Relaxed structures: YbGeAsCl

In YbGeAsCl, every As atom was replaced by P or Bi. Each began in the structure of YbGeAsCl, and the atoms and the lattice relaxed within its symmetry.

YbGePCl (R3m), held on the lattice of YbGeAsCl, relaxed in rev-vdW-DF2 (VASP):
{"group": "R3m", "cell": {"a": 3.928, "c": 22.67}, "sites": [["Cl", "3a", 0, 0, 0.477], ["Ge", "3a", 0, 0, 0.2784], ["P", "3a", 0, 0, 0.9997], ["Yb", "3a", 0, 0, 0.7449]]}
